Relaxed structures: MnAlGe

Films of MnAlGe with (100) faces were cut to different thicknesses. Each has the bulk's composition, and bare surfaces. The in-plane lattice was held at the bulk's, and all atoms relaxed.

The (100) surface of MnAlGe (P4/nmm), 3.9 Å film, spin-polarized, relaxed in PBEsol (Quantum ESPRESSO):
6
Lattice="3.8474 0 0 0 5.8328 0 0 0 14.9294" pbc="T T F"
Ge 1.924 4.398 6.153
Mn 0 0.093 6.57
Al 1.924 1.94 6.886
Al 0 3.893 8.043
Mn 1.924 5.74 8.359
Ge 0 1.435 8.776
